Trigonal Y2CoAgBi2 from first principles

The starting structure is that of LuPtBi (F-43m), with Pt replaced by equal parts of Co and Ag and Lu replaced by Y in one ordered arrangement.

How was it computed?
VASP relaxed the cell in PBEsol, with PBE PAW potentials (Co, Y_sv, Ag, Bi_d), a 450 eV cutoff, Gaussian smearing of 0.02 eV. A copy was also relaxed with the machine-learned potential PET-OMat-S.

Computing times, on virtual CPUs of a shared server
Method | k-points | One run
PBEsol (VASP) | 6×6×6 | 2.2 min on 1 CPU
PET-OMat-S | n/a | under 1 s on 1 CPU
One run is the wall time to compute the 6-atom cell from scratch, at fixed geometry with those k-points, plus any analysis of its bands, orbitals and charges, which differs between methods.

The properties listed below are for a state with no moment on Co. Spin-orbit coupling is left out of the properties listed below, though the crystal holds Bi.

What does the calculation predict?
Property | PBEsol | PET-OMat-S
Band gap (eV) | 0.09 | n/a
Formation energy (eV/atom) | −0.526 | −0.463
Volume per atom (Å³) | 23.54 | 24.79
Bulk modulus (GPa) | 79 | 71
Shear modulus (GPa) | 41 | 34
Highest TO phonon at Γ (cm⁻¹) | 190 | 179

The PBEsol gap is so narrow that the bands may be crossed or inverted.

What is known of its stability?
At 0 K, PBEsol finds no imaginary vibration at the zone centre.

Where are the atoms?
Trigonal, R3m (No. 160, hexagonal axes), with a = 4.645 Å, c = 22.681 Å
Co 3a (0, 0, 0.3721)
Y 3a (0, 0, 0.7443), 3a (0, 0, 0.2580)
Ag 3a (0, 0, 0.8755)
Bi 3a (0, 0, 0.0063), 3a (0, 0, 0.4938)